Relaxed structures: CaCdBi4O12

One point defect at a time was put into CaCdBi4O12: O vacancy (site 2 of 8); O vacancy (site 6 of 8); Bi vacancy (site 1 of 2). The perfect cell has 36 atoms. Its lattice was held, and the atoms relaxed.

CaCdBi4O12 (Pm), relaxed in PBEsol:
{"group": "Pm", "cell": {"a": 5.567, "b": 8.011, "c": 5.781, "beta": 90.4}, "sites": [["Bi", "2c", 0.4985, 0.2509, 0.241], ["Bi", "2c", 0.9933, 0.2504, 0.76], ["Ca", "1a", 0.9834, 0, 0.3218], ["Cd", "1b", 0.4698, 0.5, 0.6817], ["O", "1a", 0.1047, 0, 0.7119], ["O", "1a", 0.3759, 0, 0.2122], ["O", "1b", 0.6028, 0.5, 0.3129], ["O", "1b", 0.8601, 0.5, 0.7814], ["O", "2c", 0.1999, 0.303, 0.4585], ["O", "2c", 0.3195, 0.3157, 0.9325], ["O", "2c", 0.7105, 0.1826, 0.5318], ["O", "2c", 0.8193, 0.1907, 0.0653]]}

A neutral O vacancy (site 2 of 8) in CaCdBi4O12 (Pm), 36-atom cell, relaxed in PBEsol:
35
Lattice="0 -5.7617 -5.5468 -8.011 0 0 0 5.8001 -5.5867" pbc="T T T"
O -1.6 -0.352 -10.256
O -6.383 -0.356 -10.142
O -4.015 -1.915 -8.822
Bi -2.007 -1.361 -8.393
Bi -5.985 -1.391 -8.327
Cd -4.115 1.857 -8.178
O -7.989 -1.109 -7.726
O -2.493 0.446 -7.55
O -5.462 0.352 -7.314
O -5.562 3.173 -6.723
O -2.567 2.97 -6.632
O -5.744 -2.532 -6.542
O -2.197 -2.454 -6.549
O -7.959 1.754 -6.214
O -7.978 -4.132 -6.094
Ca -7.907 -1.901 -5.601
Bi -5.957 -4.379 -5.517
Bi -1.982 -4.304 -5.524
Bi -1.954 1.234 -5.544
Bi -6.053 1.39 -5.543
Ca -7.971 3.934 -5.382
O -4.11 1.131 -4.899
O -3.961 -4.425 -4.779
O -6.779 -0.287 -4.432
O -1.385 -2.8 -4.005
O -1.524 2.751 -3.979
O -6.475 -3.103 -3.9
O -6.544 2.708 -3.938
O -3.978 -1.711 -3.345
Bi -6.045 -1.377 -2.762
Cd -4.003 1.727 -2.803
Bi -2.052 -1.514 -2.511
O -0.047 -1.187 -1.978
O -2.458 0.46 -1.86
O -5.45 0.412 -1.786

A neutral O vacancy (site 6 of 8) in CaCdBi4O12 (Pm), 36-atom cell, relaxed in PBEsol:
35
Lattice="0 -5.7617 -5.5468 -8.011 0 0 0 5.8001 -5.5867" pbc="T T T"
O -6.443 -0.411 -10.2
O -1.499 -0.263 -10.028
O -4.047 -1.764 -8.904
Bi -6.072 -1.412 -8.345
Bi -2.087 -1.306 -8.292
Cd -4.275 1.754 -8.279
O -0.104 -1.201 -7.649
O -2.613 0.54 -7.371
O -5.595 0.306 -7.314
O -2.561 -2.668 -6.696
O -2.034 3.428 -6.663
O -5.809 -2.506 -6.567
O -5.356 2.941 -6.644
O -0.024 -4.164 -6.172
O -8 1.74 -6.139
Bi -2.007 1.46 -5.568
Bi -5.995 -4.377 -5.532
Bi -1.991 -4.358 -5.507
Ca -7.906 -1.848 -5.469
Bi -5.997 1.357 -5.481
Ca -0.086 3.94 -5.37
O -3.959 -4.509 -4.802
O -3.959 1.184 -4.762
O -1.495 -0.341 -4.575
O -6.53 -0.317 -4.458
O -1.408 -2.97 -3.957
O -1.553 2.767 -3.97
O -6.456 -3.175 -3.916
O -6.62 2.695 -3.936
O -4.191 -1.83 -3.357
Bi -2.275 -1.381 -2.902
Bi -6.117 -1.383 -2.615
Cd -3.917 1.858 -2.648
O -2.351 0.418 -1.866
O -5.327 0.471 -1.729

A neutral Bi vacancy (site 1 of 2) in CaCdBi4O12 (Pm), 36-atom cell, spin-polarized, relaxed in PBEsol:
35
Lattice="0 -5.7617 -5.5468 -8.011 0 0 0 5.8001 -5.5867" pbc="T T T"
O -1.428 -0.378 -10.183
O -6.421 -0.375 -10.088
O -3.972 -1.786 -8.896
Bi -1.904 -1.39 -8.372
Bi -5.954 -1.324 -8.273
Cd -4.678 2.389 -8.23
O -7.964 -1.233 -7.541
O -2.545 0.315 -7.421
O -5.426 0.474 -7.308
O -2.845 2.957 -7.011
O -2.479 -2.814 -6.828
O -5.71 -2.467 -6.504
O -5.707 3.077 -6.388
O -8.002 1.656 -6.154
O -7.95 -4.111 -6.108
Bi -2.029 1.392 -5.708
Ca -7.815 3.953 -5.643
Bi -5.887 -4.435 -5.542
Bi -1.971 -4.389 -5.476
Bi -5.968 1.279 -5.418
Ca -7.71 -1.804 -5.171
O -3.918 1.202 -4.79
O -3.935 -4.383 -4.63
O -1.453 -0.278 -4.563
O -6.269 -0.3 -4.186
O -1.428 2.786 -4.158
O -1.399 -2.958 -4.066
O -6.436 -3.315 -3.899
O -6.479 2.74 -3.927
O -4.118 -1.586 -3.71
Bi -2.201 -1.378 -2.889
Cd -3.914 1.859 -2.708
O -0.3 -1.283 -2.197
O -5.229 0.389 -1.725
O -2.778 0.252 -1.627
